Crystal record: SnGeSb4Te8 (Pm)

The starting structure is that of GeSb2Te4 (R3m), with 1/2 of the Ge replaced by Sn in one ordered arrangement.

Our DFT code relaxed the cell in rVV10, with our DFT code's soft PAW datasets, plane waves to 420 eV, Gaussian smearing of 0.02 eV. A copy was also relaxed with the machine-learned potential SevenNet-l3i5+D3(BJ).

Computing times, on virtual CPUs of a shared AMD EPYC server
Method | k-points | One run
rVV10 (our DFT code) | 4×6×2 | 96 s on 2 CPUs
SCAN+rVV10 (VASP) | 4×6×2 | not given
r2SCAN+D3(BJ) (GPAW) | 4×6×2 | not given
SevenNet-l3i5+D3(BJ) | n/a | under 1 s on 1 CPU
One run is the wall time to compute the 14-atom cell from scratch, at fixed geometry with those k-points, plus any analysis of its bands, orbitals and charges, which differs between methods.

The geometry comes from the rVV10 functional, which tends to make lattice constants too large, by up to about 3%.

The crystal is monoclinic (Pm). Its primitive cell in POSCAR format:
SnGeSb4Te8
1.0
-7.6038 0 -0.003
0 4.3931 0
2.5293 0 -14.0873
Ge Sn Sb Te
1 1 4 8
Direct
0.9295 0.5 0.2962
0.4309 0 0.289
0.5715 0 0.7154
0.0012 0 0.0007
0.0728 0.5 0.718
0.503 0.5 0.0053
0.121 0 0.3982
0.8671 0 0.5975
0.2898 0 0.8649
0.7133 0 0.1279
0.6446 0.5 0.4022
0.3645 0.5 0.5955
0.7863 0.5 0.8634
0.2045 0.5 0.1259

Sn has 6 Te at 3.03 to 3.44 Å; Ge has 6 Te at 2.86 to 3.48 Å; Sb has 6 Te at 3.04 to 3.28 Å.

Property | rVV10 | SevenNet-l3i5+D3(BJ)
Formation energy (eV/atom) | −0.137 | −0.161
Volume per atom (Å³) | 33.61 | 30.88
Bulk modulus (GPa) | 33 | 46
Shear modulus (GPa) | 20 | 17
Highest TO phonon at Γ (cm⁻¹) | 161 | 172

A sample of this composition has been made, with a cell that fits R-3m (Welzmiller et al., 2014).

At 0 K, rVV10 finds no imaginary vibration at the zone centre.